Relaxed structures: SnO

Sheets with different numbers of (100) layers were taken from layered SnO, stacked as in the bulk. Each sheet stands free in vacuum, and its atoms and in-plane lattice relaxed.

SnO (Pbcm), relaxed in vdW-DF-cx (SIESTA):
{"group": "Pbcm", "cell": {"a": 5.804, "b": 5.44, "c": 4.505}, "sites": [["O", "4d", 0.1289, 0.0996, 0.25], ["Sn", "4d", 0.2343, 0.009, 0.75]]}

A sheet of SnO (Pbcm), 1 layer, relaxed in rev-vdW-DF2 (VASP):
8
Lattice="4.4781 0 0 0 5.5966 0 0 0 15.6754" pbc="T T F"
Sn 3.359 0.113 6.503
Sn 1.12 2.686 6.503
O 1.12 0.589 7.146
O 3.359 2.209 7.146
O 1.12 3.387 8.529
O 3.359 5.008 8.529
Sn 3.359 2.911 9.172
Sn 1.12 5.484 9.172

A sheet of SnO (Pbcm), 1 layer, relaxed in vdW-DF-cx (SIESTA):
8
Lattice="4.5024 0 0 0 5.5012 0 0 0 15.6754" pbc="T T F"
Sn 3.377 0.065 6.483
Sn 1.126 2.686 6.483
O 1.126 0.547 7.106
O 3.377 2.203 7.106
O 1.126 3.298 8.57
O 3.377 4.954 8.57
Sn 3.377 2.815 9.193
Sn 1.126 5.436 9.193

A sheet of SnO (Pbcm), 2 layers, relaxed in rev-vdW-DF2 (VASP):
16
Lattice="4.4811 0 0 0 5.5524 0 0 0 21.547" pbc="T T F"
Sn 3.361 0.1 6.478
Sn 1.12 2.677 6.478
O 1.12 0.581 7.11
O 3.361 2.195 7.11
O 1.12 3.361 8.518
O 3.361 4.968 8.518
Sn 3.361 2.873 9.151
Sn 1.12 5.455 9.151
Sn 3.361 0.097 12.396
Sn 1.12 2.679 12.396
O 1.12 0.584 13.029
O 3.361 2.192 13.029
O 1.12 3.357 14.437
O 3.361 4.971 14.437
Sn 3.361 2.876 15.069
Sn 1.12 5.453 15.069

A sheet of SnO (Pbcm), 2 layers, relaxed in vdW-DF-cx (SIESTA):
16
Lattice="4.5055 0 0 0 5.4671 0 0 0 21.547" pbc="T T F"
Sn 3.379 0.057 6.512
Sn 1.126 2.677 6.512
O 1.126 0.541 7.126
O 3.379 2.193 7.126
O 1.126 3.279 8.608
O 3.379 4.921 8.608
Sn 3.379 2.789 9.225
Sn 1.126 5.411 9.225
Sn 3.379 0.056 12.322
Sn 1.126 2.678 12.322
O 1.126 0.546 12.939
O 3.379 2.188 12.939
O 1.126 3.274 14.421
O 3.379 4.926 14.421
Sn 3.379 2.79 15.035
Sn 1.126 5.41 15.035
